Crystal record: SiSb2Te4 (R-3m)

SiSb2Te4 was modelled from SiSb2Te4 (R-3m) by rearranging the Si and Sb atoms into a pattern of space group R-3m.

We optimised the atoms and lattice with plane-wave r2SCAN+rVV10 in VASP, keeping the symmetry.

Computing times, on virtual CPUs of a shared Intel Xeon server
Method | k-points | One run
r2SCAN+rVV10 (VASP) | 9×9×9 | 12 min on 16 CPUs
r2SCAN (VASP) | 9×9×9 | 43 min on 6 CPUs
SCAN+rVV10 (VASP) | 9×9×9 | 16 min on 6 CPUs
HSE06 (VASP) | 5×5×5 | 1.7 h on 16 CPUs
One run is the wall time to compute the 14-atom cell from scratch, at fixed geometry with those k-points, plus any analysis of its bands, orbitals and charges, which differs between methods.

The density of states is a broadened average over interpolated bands, and can be 20% or more from the value at the Fermi level itself. In r2SCAN+rVV10 another ordering, of space group R-3m, lies 27 meV/atom lower.

Formation energy (eV/atom): r2SCAN+rVV10 gives 0.009
Volume per atom (Å³): r2SCAN+rVV10 gives 29.71
Density of states within 0.4 eV of E_F (states/eV per atom): r2SCAN+rVV10 gives 0.36

It has no band gap in r2SCAN+rVV10, and the states at the Fermi level are mainly Te p and Sb p.

data_SiSb2Te4
_symmetry_space_group_name_H-M 'R-3m'
_symmetry_Int_Tables_number 166
_cell_length_a 4.223
_cell_length_b 4.223
_cell_length_c 80.801
_cell_angle_alpha 90
_cell_angle_beta 90
_cell_angle_gamma 120
loop_
_atom_site_label
_atom_site_fract_x
_atom_site_fract_y
_atom_site_fract_z
Sb1 0 0 0
Sb2 0 0 0.5
Si1 0 0 0.2877
Sb3 0 0 0.2167
Te1 0 0 0.0631
Te2 0 0 0.4288
Te3 0 0 0.1435
Te4 0 0 0.3566